Relaxed structures: W3GeSi5

Biaxial strain was applied to W3GeSi5 in the (010) plane. Positive strain is tensile. Indices refer to the conventional cell of the ordered crystal (Cm). On the tetragonal axes of the simpler crystal in which Si and Ge aren't told apart, (010) is of the type {110}. The atoms and the rest of the lattice relaxed, so that the only stress is the imposed one.

W3GeSi5 (Cm), -1% biaxial strain in the (010) plane, relaxed in PBEsol (VASP):
{"group": "Cm", "cell": {"a": 11.93, "b": 4.573, "c": 4.504, "beta": 100.77}, "sites": [["Ge", "2a", 0.4442, 0, 0.2223], ["Si", "2a", 0.0577, 0.5, 0.7815], ["Si", "2a", 0.1115, 0, 0.5524], ["Si", "2a", 0.2197, 0, 0.1102], ["Si", "2a", 0.2787, 0.5, 0.8881], ["Si", "2a", 0.3877, 0.5, 0.4492], ["W", "2a", 0.0007, 0, 0.9955], ["W", "2a", 0.1685, 0.5, 0.3341], ["W", "2a", 0.3314, 0, 0.6667]]}

W3GeSi5 (Cm), -2% biaxial strain in the (010) plane, relaxed in PBEsol (VASP):
{"group": "Cm", "cell": {"a": 11.809, "b": 4.59, "c": 4.459, "beta": 100.77}, "sites": [["Ge", "2a", 0.4442, 0, 0.2225], ["Si", "2a", 0.0577, 0.5, 0.781], ["Si", "2a", 0.1114, 0, 0.5528], ["Si", "2a", 0.2198, 0, 0.11], ["Si", "2a", 0.2786, 0.5, 0.8884], ["Si", "2a", 0.3879, 0.5, 0.4486], ["W", "2a", 0.0006, 0, 0.9959], ["W", "2a", 0.1685, 0.5, 0.3341], ["W", "2a", 0.3315, 0, 0.6666]]}

W3GeSi5 (Cm), -3% biaxial strain in the (010) plane, relaxed in PBEsol (VASP):
{"group": "Cm", "cell": {"a": 11.689, "b": 4.606, "c": 4.413, "beta": 100.77}, "sites": [["Ge", "2a", 0.4441, 0, 0.2228], ["Si", "2a", 0.0576, 0.5, 0.7806], ["Si", "2a", 0.1113, 0, 0.5531], ["Si", "2a", 0.2199, 0, 0.1098], ["Si", "2a", 0.2785, 0.5, 0.8887], ["Si", "2a", 0.3881, 0.5, 0.448], ["W", "2a", 0.0005, 0, 0.9963], ["W", "2a", 0.1685, 0.5, 0.3342], ["W", "2a", 0.3315, 0, 0.6665]]}

W3GeSi5 (Cm), -3% biaxial strain in the (010) plane, other dimensions held, relaxed in PBEsol (VASP):
{"group": "Cm", "cell": {"a": 11.689, "b": 4.556, "c": 4.413, "beta": 100.77}, "sites": [["Ge", "2a", 0.4441, 0, 0.223], ["Si", "2a", 0.0577, 0.5, 0.7804], ["Si", "2a", 0.1112, 0, 0.5533], ["Si", "2a", 0.22, 0, 0.1096], ["Si", "2a", 0.2784, 0.5, 0.8889], ["Si", "2a", 0.3881, 0.5, 0.448], ["W", "2a", 0.0005, 0, 0.9961], ["W", "2a", 0.1684, 0.5, 0.3341], ["W", "2a", 0.3315, 0, 0.6667]]}
